Relaxed structures: MgScRhPd

Films of MgScRhPd with (110) faces were cut to different thicknesses. Each has the bulk's composition, and bare surfaces. The in-plane lattice was held at the bulk's, and all atoms relaxed.

MgScRhPd (F-43m), relaxed in PBEsol:
{"group": "F-43m", "cell": {"a": 6.327}, "sites": [["Mg", "4b", 0, 0, 0.5], ["Pd", "4d", 0.25, 0.25, 0.75], ["Rh", "4c", 0.25, 0.25, 0.25], ["Sc", "4a", 0, 0, 0]]}

MgScRhPd (F-43m), relaxed in r2SCAN+SOC:
{"group": "F-43m", "cell": {"a": 6.365}, "sites": [["Mg", "4b", 0, 0, 0.5], ["Pd", "4d", 0.25, 0.25, 0.75], ["Rh", "4c", 0.25, 0.25, 0.25], ["Sc", "4a", 0, 0, 0]]}

The (110) surface of MgScRhPd (F-43m), 4.5 Å film, relaxed in r2SCAN (doubtful):
8
Lattice="6.3654 0 0 0 4.501 0 0 0 15.2369" pbc="T T F"
Mg 6.337 2.251 6.339
Sc 3.205 2.251 6.485
Pd 1.545 0 6.615
Rh 4.826 0 6.755
Rh 1.644 2.251 8.482
Pd 4.728 2.251 8.622
Sc 0.022 0 8.752
Mg 3.155 0 8.898

The (110) surface of MgScRhPd (F-43m), 4.5 Å film, relaxed in PBEsol:
8
Lattice="6.3267 0 0 0 4.4737 0 0 0 15.2369" pbc="T T F"
Mg 6.299 2.237 6.319
Sc 3.186 2.237 6.479
Pd 1.54 0 6.637
Rh 4.792 0 6.771
Rh 1.629 2.237 8.466
Pd 4.703 2.237 8.6
Sc 0.022 0 8.758
Mg 3.136 0 8.918

The (110) surface of MgScRhPd (F-43m), 4.5 Å film, relaxed in r2SCAN+SOC:
8
Lattice="6.3651 0 0 0 4.5008 0 0 0 15.2369" pbc="T T F"
Mg 6.338 2.25 6.34
Sc 3.204 2.25 6.482
Pd 1.544 0 6.617
Rh 4.826 0 6.755
Rh 1.644 2.25 8.482
Pd 4.727 2.25 8.62
Sc 0.022 0 8.755
Mg 3.155 0 8.897

The (110) surface of MgScRhPd (F-43m), 6.7 Å film, relaxed in r2SCAN:
12
Lattice="6.3654 0 0 0 4.501 0 0 0 17.4738" pbc="T T F"
Mg 6.357 2.251 6.319
Sc 3.222 2.251 6.514
Pd 1.564 0 6.61
Rh 4.789 0 6.636
Mg 3.174 0 8.737
Sc 6.334 0 8.737
Rh 1.606 2.251 8.737
Pd 4.761 2.251 8.737
Rh 4.789 0 10.838
Pd 1.564 0 10.864
Sc 3.222 2.251 10.96
Mg 6.357 2.251 11.155

The (110) surface of MgScRhPd (F-43m), 6.7 Å film, relaxed in PBEsol:
12
Lattice="6.3267 0 0 0 4.4737 0 0 0 17.4738" pbc="T T F"
Mg 6.319 2.237 6.314
Sc 3.202 2.237 6.528
Pd 1.555 0 6.623
Rh 4.759 0 6.651
Mg 3.153 0 8.737
Sc 6.299 0 8.737
Rh 1.594 2.237 8.737
Pd 4.735 2.237 8.737
Rh 4.759 0 10.823
Pd 1.555 0 10.851
Sc 3.202 2.237 10.946
Mg 6.319 2.237 11.16

The (110) surface of MgScRhPd (F-43m), 6.7 Å film, relaxed in r2SCAN+SOC:
12
Lattice="6.3651 0 0 0 4.5008 0 0 0 17.4738" pbc="T T F"
Mg 6.357 2.25 6.32
Sc 3.221 2.25 6.513
Pd 1.564 0 6.61
Rh 4.789 0 6.635
Mg 3.175 0 8.737
Sc 6.334 0 8.737
Rh 1.606 2.25 8.737
Pd 4.761 2.25 8.737
Rh 4.789 0 10.839
Pd 1.564 0 10.863
Sc 3.221 2.25 10.961
Mg 6.357 2.25 11.154

The (110) surface of MgScRhPd (F-43m), 8.9 Å film, relaxed in r2SCAN:
16
Lattice="6.3654 0 0 0 4.501 0 0 0 19.7106" pbc="T T F"
Mg 6.357 2.251 6.285
Sc 3.22 2.251 6.474
Pd 1.563 0 6.597
Rh 4.799 0 6.649
Sc 6.347 0 8.721
Rh 1.604 2.251 8.658
Pd 4.759 2.251 8.712
Mg 3.177 0 8.756
Pd 1.577 0 10.998
Sc 3.165 2.251 10.99
Mg 6.36 2.251 10.955
Rh 4.786 0 11.052
Rh 1.616 2.251 13.062
Pd 4.746 2.251 13.114
Sc 0.038 0 13.237
Mg 3.175 0 13.426

The (110) surface of MgScRhPd (F-43m), 8.9 Å film, relaxed in PBEsol:
16
Lattice="6.3267 0 0 0 4.4737 0 0 0 19.7106" pbc="T T F"
Mg 6.32 2.237 6.288
Sc 3.2 2.237 6.487
Pd 1.555 0 6.623
Rh 4.768 0 6.673
Sc 6.31 0 8.734
Rh 1.594 2.237 8.66
Pd 4.73 2.237 8.708
Mg 3.157 0 8.772
Mg 6.321 2.237 10.939
Pd 1.566 0 11.003
Sc 3.146 2.237 10.976
Rh 4.757 0 11.051
Rh 1.605 2.237 13.037
Pd 4.718 2.237 13.088
Sc 0.037 0 13.224
Mg 3.156 0 13.423

The (110) surface of MgScRhPd (F-43m), 8.9 Å film, relaxed in r2SCAN+SOC:
16
Lattice="6.3651 0 0 0 4.5008 0 0 0 19.7106" pbc="T T F"
Mg 6.357 2.25 6.286
Sc 3.22 2.25 6.473
Pd 1.563 0 6.598
Rh 4.799 0 6.648
Sc 6.347 0 8.722
Rh 1.603 2.25 8.658
Pd 4.759 2.25 8.712
Mg 3.177 0 8.756
Pd 1.576 0 10.999
Sc 3.164 2.25 10.989
Mg 6.36 2.25 10.954
Rh 4.786 0 11.052
Rh 1.616 2.25 13.062
Pd 4.745 2.25 13.113
Sc 0.038 0 13.238
Mg 3.175 0 13.425

The (110) surface of MgScRhPd (F-43m), 11.2 Å film, relaxed in r2SCAN:
20
Lattice="6.3654 0 0 0 4.501 0 0 0 21.9475" pbc="T T F"
Mg 6.362 2.251 6.277
Sc 3.224 2.251 6.478
Pd 1.565 0 6.587
Rh 4.804 0 6.64
Mg 3.172 0 8.733
Sc 6.349 0 8.701
Rh 1.599 2.251 8.679
Pd 4.76 2.251 8.718
Pd 1.584 0 10.974
Rh 4.769 0 10.974
Mg 0.001 2.251 10.974
Sc 3.177 2.251 10.974
Mg 3.172 0 13.215
Sc 6.349 0 13.247
Pd 4.76 2.251 13.229
Rh 1.599 2.251 13.268
Rh 4.804 0 15.308
Pd 1.565 0 15.36
Sc 3.224 2.251 15.469
Mg 6.362 2.251 15.671

The (110) surface of MgScRhPd (F-43m), 11.2 Å film, relaxed in PBEsol:
20
Lattice="6.3267 0 0 0 4.4737 0 0 0 21.9475" pbc="T T F"
Mg 6.324 2.237 6.287
Sc 3.203 2.237 6.503
Pd 1.557 0 6.617
Rh 4.772 0 6.669
Sc 6.311 0 8.718
Rh 1.589 2.237 8.689
Pd 4.733 2.237 8.726
Mg 3.152 0 8.752
Pd 1.574 0 10.974
Rh 4.741 0 10.974
Mg 0.002 2.237 10.974
Sc 3.158 2.237 10.974
Mg 3.152 0 13.195
Sc 6.311 0 13.23
Pd 4.733 2.237 13.222
Rh 1.589 2.237 13.259
Pd 1.557 0 15.331
Rh 4.772 0 15.278
Sc 3.203 2.237 15.444
Mg 6.324 2.237 15.66

The (110) surface of MgScRhPd (F-43m), 11.2 Å film, relaxed in r2SCAN+SOC:
20
Lattice="6.3651 0 0 0 4.5008 0 0 0 21.9475" pbc="T T F"
Mg 6.362 2.25 6.277
Sc 3.224 2.25 6.477
Pd 1.565 0 6.588
Rh 4.804 0 6.639
Mg 3.172 0 8.733
Sc 6.348 0 8.702
Rh 1.599 2.25 8.679
Pd 4.76 2.25 8.718
Pd 1.584 0 10.974
Rh 4.769 0 10.974
Mg 0.001 2.25 10.974
Sc 3.177 2.25 10.974
Mg 3.172 0 13.215
Sc 6.348 0 13.246
Pd 4.76 2.25 13.23
Rh 1.599 2.25 13.269
Rh 4.804 0 15.309
Pd 1.565 0 15.36
Sc 3.224 2.25 15.471
Mg 6.362 2.25 15.67
